Relaxed structures: Zn2SSe

Biaxial strain was applied to Zn2SSe in the (0001) plane. Positive strain is tensile. The atoms and the rest of the lattice relaxed, so that the only stress is the imposed one.

Zn2SSe (P3m1), relaxed in PBEsol (Quantum ESPRESSO):
{"group": "P3m1", "cell": {"a": 3.875, "c": 6.37}, "sites": [["S", "1b", "1/3", "2/3", 0.3762], ["Se", "1c", "2/3", "1/3", 0.8724], ["Zn", "1b", "1/3", "2/3", 0.0125], ["Zn", "1c", "2/3", "1/3", 0.4889]]}

Zn2SSe (P3m1), relaxed in PBE+D3(BJ) (GPAW):
{"group": "P3m1", "cell": {"a": 3.889, "c": 6.4}, "sites": [["S", "1b", "1/3", "2/3", 0.3762], ["Se", "1c", "2/3", "1/3", 0.8721], ["Zn", "1b", "1/3", "2/3", 0.0125], ["Zn", "1c", "2/3", "1/3", 0.4892]]}

Zn2SSe (P3m1), -0.5% biaxial strain in the (0001) plane, relaxed in PBEsol (Quantum ESPRESSO):
{"group": "P3m1", "cell": {"a": 3.855, "c": 6.391}, "sites": [["S", "1b", "1/3", "2/3", 0.3755], ["Se", "1c", "2/3", "1/3", 0.8716], ["Zn", "1b", "1/3", "2/3", 0.0133], ["Zn", "1c", "2/3", "1/3", 0.4896]]}

Zn2SSe (P3m1), -0.5% biaxial strain in the (0001) plane, relaxed in PBE+D3(BJ) (GPAW):
{"group": "P3m1", "cell": {"a": 3.869, "c": 6.42}, "sites": [["S", "1b", "1/3", "2/3", 0.3754], ["Se", "1c", "2/3", "1/3", 0.8713], ["Zn", "1b", "1/3", "2/3", 0.0133], ["Zn", "1c", "2/3", "1/3", 0.4899]]}

Zn2SSe (P3m1), -1% biaxial strain in the (0001) plane, relaxed in PBEsol (Quantum ESPRESSO):
{"group": "P3m1", "cell": {"a": 3.836, "c": 6.411}, "sites": [["S", "1b", "1/3", "2/3", 0.3748], ["Se", "1c", "2/3", "1/3", 0.8708], ["Zn", "1b", "1/3", "2/3", 0.0141], ["Zn", "1c", "2/3", "1/3", 0.4903]]}

Zn2SSe (P3m1), -1% biaxial strain in the (0001) plane, relaxed in PBE+D3(BJ) (GPAW):
{"group": "P3m1", "cell": {"a": 3.85, "c": 6.44}, "sites": [["S", "1b", "1/3", "2/3", 0.3747], ["Se", "1c", "2/3", "1/3", 0.8704], ["Zn", "1b", "1/3", "2/3", 0.0141], ["Zn", "1c", "2/3", "1/3", 0.4907]]}

Zn2SSe (P3m1), -1.5% biaxial strain in the (0001) plane, relaxed in PBEsol (Quantum ESPRESSO):
{"group": "P3m1", "cell": {"a": 3.817, "c": 6.431}, "sites": [["S", "1b", "1/3", "2/3", 0.3741], ["Se", "1c", "2/3", "1/3", 0.8699], ["Zn", "1b", "1/3", "2/3", 0.0149], ["Zn", "1c", "2/3", "1/3", 0.4911]]}

Zn2SSe (P3m1), -1.5% biaxial strain in the (0001) plane, relaxed in PBE+D3(BJ) (GPAW):
{"group": "P3m1", "cell": {"a": 3.831, "c": 6.46}, "sites": [["S", "1b", "1/3", "2/3", 0.3739], ["Se", "1c", "2/3", "1/3", 0.8696], ["Zn", "1b", "1/3", "2/3", 0.015], ["Zn", "1c", "2/3", "1/3", 0.4915]]}

Zn2SSe (P3m1), -1.5% biaxial strain in the (0001) plane, other dimensions held, relaxed in PBEsol (Quantum ESPRESSO):
{"group": "P3m1", "cell": {"a": 3.817, "c": 6.371}, "sites": [["S", "1b", "1/3", "2/3", 0.375], ["Se", "1c", "2/3", "1/3", 0.8706], ["Zn", "1b", "1/3", "2/3", 0.0143], ["Zn", "1c", "2/3", "1/3", 0.4902]]}

Zn2SSe (P3m1), -1.5% biaxial strain in the (0001) plane, other dimensions held, relaxed in PBE+D3(BJ) (GPAW):
{"group": "P3m1", "cell": {"a": 3.831, "c": 6.4}, "sites": [["S", "1b", "1/3", "2/3", 0.3749], ["Se", "1c", "2/3", "1/3", 0.8703], ["Zn", "1b", "1/3", "2/3", 0.0143], ["Zn", "1c", "2/3", "1/3", 0.4905]]}
